Relaxed structures: In8As7Sb

In In8As7Sb, one As atom in 14 (site 2 of 3) was replaced by N or Se. All runs used one cell of 32 atoms, in which the atoms and the lattice relaxed.

In8As7Sb (R3), relaxed in HSE06 (our DFT code):
{"group": "R3", "cell": {"a": 10.656, "c": 13.016}, "sites": [["As", "3a", 0, 0, 0.1387], ["As", "9b", 0.0151, 0.7586, 0.6186], ["As", "9b", 0.0978, 0.4089, 0.0479], ["In", "3a", 0, 0, 0.3402], ["In", "3a", 0, 0, 0.6542], ["In", "9b", 0.0416, 0.7701, 0.1113], ["In", "9b", 0.0955, 0.3797, 0.5555], ["Sb", "3a", 0, 0, 0.867]]}

N substituting for As (site 2 of 3) in In8As7Sb (R3), 1 in 14, relaxed in r2SCAN (our DFT code):
32
Lattice="-5.2959 3.0776 -8.5896 -0.0018 6.0819 8.5646 5.2611 3.0553 -8.576" pbc="T T T"
As -0.147 6.121 -15.386
In 0.068 6.104 -12.779
In 3.454 5.201 -9.951
As -2.722 6.01 -9.316
As 1.11 8.492 -9.232
As 1.385 3.844 -9.095
In -0.06 6.102 -8.872
In -4.293 5.548 -7.146
In 1.544 10.074 -7.093
In 2.371 2.628 -6.787
Sb 0.053 6.087 -6.095
In -0.873 3.439 -5.691
In 2.828 6.624 -5.695
In -1.754 8.219 -5.719
N 0.992 2.471 -4.998
As -3.948 7.055 -4.902
As 2.736 9.104 -4.876
As 3.741 5.115 -3.697
As -1.122 9.834 -3.677
As -2.604 3.319 -3.643
In 1.574 3.713 -3.212
In -2.646 5.832 -2.864
In 1.03 8.55 -2.842
As 0.042 6.019 -2.604
In 4.182 6.54 -1.466
In -2.47 9.564 -1.384
In 0.009 6.039 0.017
As -1.13 3.737 0.608
As 2.576 6.33 0.684
As -1.501 8.174 0.66
In 0.219 6.504 4.057
Sb 0.031 6.101 6.805

N substituting for As (site 2 of 3) in In8As7Sb (R3), 1 in 14, relaxed in PBEsol (our DFT code):
32
Lattice="-5.262 3.0596 -8.5208 0.0012 6.0373 8.4909 5.2193 3.0363 -8.5027" pbc="T T T"
As -0.167 6.08 -15.326
In 0.072 6.058 -12.707
In 3.383 5.142 -9.862
As -2.719 6.046 -9.233
As 1.149 8.406 -9.138
As 1.319 3.775 -8.99
In -0.068 6.054 -8.812
In -4.274 5.515 -7.089
In 1.518 9.998 -7.02
In 2.357 2.588 -6.721
Sb 0.057 6.053 -6.027
In -0.865 3.418 -5.656
In -1.786 8.133 -5.658
In 2.815 6.63 -5.631
N 0.995 2.456 -4.958
As -4.003 6.985 -4.831
As 2.734 9.114 -4.802
As 3.746 5.092 -3.682
As -1.129 9.772 -3.659
As -2.583 3.288 -3.621
In 1.581 3.684 -3.202
In -2.619 5.808 -2.845
In 1.024 8.485 -2.823
As 0.056 5.967 -2.649
In 4.181 6.469 -1.446
In -2.443 9.541 -1.363
In 0.01 5.997 -0.022
As -1.147 3.723 0.585
As -1.485 8.115 0.641
As 2.56 6.248 0.666
In 0.25 6.475 4.053
Sb 0.036 6.05 6.806

N substituting for As (site 2 of 3) in In8As7Sb (R3), 1 in 14, relaxed in HSE06 (our DFT code):
32
Lattice="-5.2881 3.0725 -8.5743 -0.0028 6.0679 8.5485 5.2499 3.0473 -8.5597" pbc="T T T"
As -0.158 6.108 -15.372
In 0.069 6.089 -12.768
In 3.434 5.177 -9.926
As -2.725 6.014 -9.302
As 1.12 8.466 -9.21
As 1.365 3.824 -9.07
In -0.066 6.087 -8.847
In -4.303 5.545 -7.142
In 1.543 10.059 -7.082
In 2.359 2.605 -6.773
Sb 0.054 6.075 -6.076
In -0.864 3.431 -5.679
In 2.823 6.623 -5.677
In -1.761 8.19 -5.702
N 0.993 2.464 -4.987
As -3.961 7.038 -4.89
As 2.731 9.102 -4.861
As 3.746 5.109 -3.691
As -1.124 9.812 -3.67
As -2.598 3.301 -3.638
In 1.58 3.709 -3.219
In -2.645 5.813 -2.867
In 1.025 8.531 -2.84
As 0.041 6.002 -2.617
In 4.187 6.519 -1.457
In -2.466 9.555 -1.377
In 0.008 6.024 0.002
As -1.146 3.737 0.602
As 2.571 6.299 0.679
As -1.491 8.16 0.655
In 0.221 6.498 4.067
Sb 0.032 6.086 6.808

N substituting for As (site 2 of 3) in In8As7Sb (R3), 1 in 14, relaxed in LDA (CP2K):
32
Lattice="-5.2312 3.0397 -8.4699 0.0018 5.9957 8.4389 5.1826 3.0137 -8.4491" pbc="T T T"
As -0.169 6.038 -15.229
In 0.059 6.018 -12.626
In 3.359 5.102 -9.802
As -2.703 6.013 -9.171
As 1.139 8.349 -9.08
As 1.307 3.745 -8.931
In -0.068 6.01 -8.759
In -4.254 5.481 -7.047
In 1.509 9.934 -6.979
In 2.347 2.567 -6.683
Sb 0.047 6.013 -5.996
In -0.86 3.397 -5.62
In 2.78 6.583 -5.599
In -1.783 8.078 -5.621
N 0.991 2.436 -4.925
As -3.983 6.93 -4.799
As 2.711 9.052 -4.774
As 3.72 5.063 -3.66
As -2.57 3.261 -3.601
As -1.117 9.699 -3.632
In 1.572 3.662 -3.174
In -2.602 5.763 -2.828
In 1.021 8.422 -2.801
As 0.053 5.923 -2.63
In 4.157 6.428 -1.436
In -2.438 9.483 -1.357
In 0.007 5.958 -0.019
As -1.145 3.698 0.581
As -1.475 8.068 0.633
As 2.542 6.198 0.66
In 0.241 6.418 4.023
Sb 0.036 6.011 6.755

Se substituting for As (site 2 of 3) in In8As7Sb (R3), 1 in 14, relaxed in r2SCAN (our DFT code):
32
Lattice="-5.3491 3.0853 -8.7189 0.0001 6.1823 8.723 5.3565 3.0896 -8.7219" pbc="T T T"
As 0.02 6.178 -15.586
In 0.015 6.16 -12.954
As 1.458 3.961 -9.362
As 1.196 8.569 -9.357
As -2.66 6.001 -9.345
In 0.002 6.195 -8.912
In 2.734 2.706 -7.359
In -4.34 5.6 -7.258
In 1.661 10.217 -7.268
Sb 0.019 6.172 -6.124
In -1.092 3.567 -5.85
In 2.821 6.618 -5.827
In -1.76 8.388 -5.809
Se 1.182 2.396 -4.999
As -3.865 7.038 -5.002
As 2.67 9.116 -5.001
As -2.701 3.309 -3.72
As 3.865 5.267 -3.743
As -1.121 9.958 -3.723
In -2.695 5.809 -2.89
In 1.03 8.687 -2.892
In 1.693 4.12 -2.824
As -0.017 6.194 -2.53
In -1.783 2.215 -1.451
In 4.33 6.627 -1.466
In -2.519 9.693 -1.455
In 0.005 6.168 0.107
As -1.134 3.787 0.629
As 2.644 6.371 0.633
As -1.5 8.338 0.642
In -0.054 6.095 4.218
Sb 0.014 6.194 6.994

Se substituting for As (site 2 of 3) in In8As7Sb (R3), 1 in 14, relaxed in PBEsol (our DFT code):
32
Lattice="-5.2894 3.0556 -8.6704 0.0023 6.1392 8.6789 5.3206 3.0763 -8.6822" pbc="T T T"
As 0.034 6.13 -15.595
In 0.043 6.112 -12.958
As 1.386 3.9 -9.311
As -2.616 6.048 -9.278
As 1.279 8.468 -9.285
In 0.02 6.154 -8.779
In 2.688 2.64 -7.343
In 1.708 10.169 -7.256
In -4.289 5.555 -7.23
Sb 0.051 6.129 -5.987
In -1.049 3.529 -5.814
In 2.839 6.637 -5.78
In -1.787 8.29 -5.755
Se 1.226 2.366 -4.972
As 2.646 9.131 -4.953
As -3.896 6.936 -4.943
As -2.658 3.205 -3.715
As 3.916 5.276 -3.749
As -1.177 9.934 -3.737
In 1.723 4.122 -2.863
In -2.661 5.709 -2.896
In 0.97 8.66 -2.91
As -0.012 6.167 -2.573
In -1.806 2.158 -1.418
In 4.352 6.558 -1.447
In -2.466 9.687 -1.421
In 0.022 6.112 0.061
As -1.15 3.772 0.61
As 2.639 6.256 0.602
As -1.417 8.303 0.622
In -0.048 6.087 4.25
Sb 0.025 6.142 7.041

Se substituting for As (site 2 of 3) in In8As7Sb (R3), 1 in 14, relaxed in HSE06 (our DFT code):
32
Lattice="-5.3432 3.0856 -8.7022 0.0016 6.1754 8.7026 5.3502 3.0915 -8.7043" pbc="T T T"
As 0.019 6.181 -15.568
In 0.015 6.159 -12.941
As 1.452 3.96 -9.351
As -2.657 6.011 -9.33
As 1.2 8.565 -9.34
In 0.002 6.196 -8.878
In 2.729 2.71 -7.353
In -4.332 5.597 -7.25
In 1.666 10.218 -7.262
Sb 0.02 6.167 -6.1
In -1.081 3.565 -5.833
In 2.82 6.619 -5.813
In -1.767 8.374 -5.794
Se 1.184 2.401 -4.989
As -3.868 7.026 -4.993
As 2.659 9.111 -4.994
As -2.695 3.298 -3.716
As 3.866 5.269 -3.736
As -1.125 9.955 -3.72
In -2.691 5.794 -2.894
In 1.017 8.683 -2.897
In 1.694 4.13 -2.827
As -0.019 6.196 -2.52
In 4.334 6.624 -1.46
In -1.781 2.206 -1.448
In -2.514 9.698 -1.449
In 0.008 6.163 0.111
As -1.129 3.78 0.627
As 2.645 6.37 0.634
As -1.494 8.337 0.641
In -0.057 6.093 4.206
Sb 0.018 6.185 6.976

Se substituting for As (site 2 of 3) in In8As7Sb (R3), 1 in 14, relaxed in LDA (CP2K):
32
Lattice="-5.2549 3.0341 -8.6121 0.0019 6.0996 8.6221 5.2838 3.0529 -8.6232" pbc="T T T"
As 0.032 6.085 -15.493
In 0.04 6.069 -12.872
As 1.374 3.869 -9.244
As -2.6 6.01 -9.211
As 1.272 8.408 -9.218
In 0.02 6.11 -8.724
In 2.668 2.617 -7.285
In -4.264 5.519 -7.177
In 1.698 10.101 -7.202
Sb 0.048 6.086 -5.956
In -1.039 3.506 -5.774
In 2.811 6.591 -5.739
In -1.776 8.227 -5.713
Se 1.22 2.349 -4.932
As -3.873 6.885 -4.904
As 2.624 9.068 -4.914
As -2.64 3.178 -3.69
As 3.894 5.243 -3.724
As -1.179 9.869 -3.712
In -2.641 5.663 -2.872
In 0.953 8.605 -2.886
In 1.715 4.097 -2.841
As -0.012 6.124 -2.551
In -1.792 2.136 -1.407
In 4.327 6.516 -1.435
In -2.459 9.627 -1.41
In 0.022 6.071 0.067
As -1.146 3.746 0.607
As 2.623 6.21 0.599
As -1.407 8.251 0.616
In -0.047 6.048 4.21
Sb 0.024 6.102 6.977
